Relaxed structures: Mg2PtAg

In Mg2PtAg, every Mg atom was replaced by Zn, Cd or In. Each began in the structure of Mg2PtAg, and the atoms and the lattice relaxed within its symmetry.

Mg2PtAg (Pmmm), relaxed in optB88-vdW (VASP):
{"group": "Pmmm", "cell": {"a": 3.08, "b": 3.37, "c": 6.542}, "sites": [["Ag", "1h", 0.5, 0.5, 0.5], ["Mg", "2q", 0, 0, 0.2327], ["Pt", "1f", 0.5, 0.5, 0]]}

Mg2PtAg (Pmmm), relaxed in MS-PBEl (VASP):
{"group": "Pmmm", "cell": {"a": 3.057, "b": 3.354, "c": 6.557}, "sites": [["Ag", "1h", 0.5, 0.5, 0.5], ["Mg", "2q", 0, 0, 0.2325], ["Pt", "1f", 0.5, 0.5, 0]]}

Mg2PtAg (Pmmm), relaxed in r2SCAN (our DFT code):
{"group": "Pmmm", "cell": {"a": 3.053, "b": 3.358, "c": 6.529}, "sites": [["Ag", "1h", 0.5, 0.5, 0.5], ["Mg", "2q", 0, 0, 0.2318], ["Pt", "1f", 0.5, 0.5, 0]]}

Zn2PtAg (Pmmm), relaxed in optB88-vdW (VASP):
{"group": "Pmmm", "cell": {"a": 2.852, "b": 3.638, "c": 5.933}, "sites": [["Ag", "1h", 0.5, 0.5, 0.5], ["Pt", "1f", 0.5, 0.5, 0], ["Zn", "2q", 0, 0, 0.2342]]}

Zn2PtAg (Pmmm), relaxed in r2SCAN (our DFT code):
{"group": "Pmmm", "cell": {"a": 2.828, "b": 3.589, "c": 5.865}, "sites": [["Ag", "1h", 0.5, 0.5, 0.5], ["Pt", "1f", 0.5, 0.5, 0], ["Zn", "2q", 0, 0, 0.2334]]}

Cd2PtAg (Pmmm), relaxed in optB88-vdW (VASP):
{"group": "Pmmm", "cell": {"a": 2.99, "b": 3.954, "c": 6.2}, "sites": [["Ag", "1h", 0.5, 0.5, 0.5], ["Cd", "2q", 0, 0, 0.2416], ["Pt", "1f", 0.5, 0.5, 0]]}

Cd2PtAg (Pmmm), relaxed in MS-PBEl (VASP):
{"group": "Pmmm", "cell": {"a": 2.953, "b": 3.942, "c": 6.086}, "sites": [["Ag", "1h", 0.5, 0.5, 0.5], ["Cd", "2q", 0, 0, 0.2408], ["Pt", "1f", 0.5, 0.5, 0]]}

Cd2PtAg (Pmmm), relaxed in r2SCAN (our DFT code):
{"group": "Pmmm", "cell": {"a": 2.971, "b": 3.88, "c": 6.188}, "sites": [["Ag", "1h", 0.5, 0.5, 0.5], ["Cd", "2q", 0, 0, 0.2404], ["Pt", "1f", 0.5, 0.5, 0]]}

In2PtAg (P4/mmm), relaxed in PBEsol (our DFT code):
{"group": "P4/mmm", "cell": {"a": 3.418, "c": 6.315}, "sites": [["Ag", "1d", 0.5, 0.5, 0.5], ["In", "2g", 0, 0, 0.239], ["Pt", "1c", 0.5, 0.5, 0]]}

In2PtAg (started in P4/mmm), relaxed in optB88-vdW (VASP):
{"group": "Pmmm", "cell": {"a": 3.488, "b": 3.506, "c": 6.4}, "sites": [["Ag", "1h", 0.5, 0.5, 0.5], ["In", "2q", 0, 0, 0.2381], ["Pt", "1f", 0.5, 0.5, 0]]}

Cd2PtAg (Pmmm), held on the lattice of Mg2PtAg, relaxed in PBEsol (our DFT code):
{"group": "Pmmm", "cell": {"a": 3.034, "b": 3.365, "c": 6.468}, "sites": [["Ag", "1h", 0.5, 0.5, 0.5], ["Cd", "2q", 0, 0, 0.2445], ["Pt", "1f", 0.5, 0.5, 0]]}

Cd2PtAg (Pmmm), held on the lattice of Mg2PtAg, relaxed in optB88-vdW (VASP):
{"group": "Pmmm", "cell": {"a": 3.081, "b": 3.371, "c": 6.538}, "sites": [["Ag", "1h", 0.5, 0.5, 0.5], ["Cd", "2q", 0, 0, 0.2453], ["Pt", "1f", 0.5, 0.5, 0]]}

Cd2PtAg (Pmmm), held on the lattice of Mg2PtAg, relaxed in r2SCAN (our DFT code):
{"group": "Pmmm", "cell": {"a": 3.053, "b": 3.357, "c": 6.529}, "sites": [["Ag", "1h", 0.5, 0.5, 0.5], ["Cd", "2q", 0, 0, 0.2438], ["Pt", "1f", 0.5, 0.5, 0]]}
